Trigonal LaCeH6 from first principles

The starting structure is that of LaH3 (Fm-3m), with half of the La replaced by Ce in one ordered arrangement.

Structure relaxed by PBEsol in the program VASP. Relaxed separately: the machine-learned potential PET-OMat-S.

Computing times, on virtual CPUs of a shared server
Method | k-points | One run
PBEsol (VASP) | 11×11×11 | 2.7 min on 8 CPUs
PET-OMat-S | n/a | under 1 s on 1 CPU
One run is the wall time to compute the 8-atom cell from scratch, at fixed geometry with those k-points, plus any analysis of its bands, orbitals and charges, which differs between methods.

A machine-learned potential finds that this structure, once disturbed, distorts and gains at least 6 meV per atom. The density of states is a broadened average over interpolated bands, and can be 20% or more from the value at the Fermi level itself. The spins were started parallel, and another order may lie lower.

Trigonal, R-3m (No. 166, hexagonal axes), with a = 3.835 Å, c = 18.851 Å
H 6c (0, 0, 0.2513), 6c (0, 0, 0.1233), 6c (0, 0, 0.3735)
La 3b (0, 0, 1/2)
Ce 3a (0, 0, 0)

At 0 K, PET-OMat-S finds it unstable, with imaginary vibration in a supercell of 64 atoms (down to 42i cm⁻¹).

Property | Method and value
Formation energy (eV/atom) | PBEsol gives −0.578, PET-OMat-S gives −0.543
Spin moment per atom (μB) | PBEsol gives 0.13
Volume per atom (Å³) | PBEsol gives 10.00, PET-OMat-S gives 10.50
Bulk modulus (GPa) | PET-OMat-S gives 71
Density of states at E_F (states/eV per atom) | PBEsol gives 0.89

It has no band gap in PBEsol, and the states at the Fermi level are mainly Ce f. In GPAW, PBEsol gives a density of states at E_F of 1.06 states/eV per atom.